Relaxed structures: Zn3BN3

One point defect at a time was put into Zn3BN3: B vacancy; N vacancy (6-fold site). The perfect cell has 28 atoms. Its lattice was held, and the atoms relaxed.

A neutral B vacancy in Zn3BN3 (P4/mmm), 28-atom cell, relaxed in PBE (VASP):
{"group": "I4/mmm", "cell": {"a": 6.135, "c": 15.986}, "sites": [["B", "2a", 0, 0, 0], ["B", "4c", 0, 0.5, 0], ["N", "4e", 0, 0, 0.0848], ["N", "4e", 0, 0, 0.3929], ["N", "8f", 0.25, 0.25, 0.25], ["N", "8g", 0, 0.5, 0.0844], ["Zn", "4d", 0, 0.5, 0.25], ["Zn", "4e", 0, 0, 0.2579], ["Zn", "16m", 0.2411, 0.2411, 0.3818]]}

A neutral N vacancy (6-fold site) in Zn3BN3 (P4/mmm), 28-atom cell, relaxed in PBE (VASP):
{"group": "I4/mmm", "cell": {"a": 6.135, "c": 15.986}, "sites": [["B", "8f", 0.25, 0.25, 0.25], ["N", "2a", 0, 0, 0], ["N", "4c", 0, 0.5, 0], ["N", "16m", 0.2476, 0.2476, 0.1652], ["Zn", "4e", 0, 0, 0.1306], ["Zn", "4e", 0, 0, 0.3789], ["Zn", "8g", 0, 0.5, 0.1307], ["Zn", "8h", 0.2457, 0.2457, 0]]}
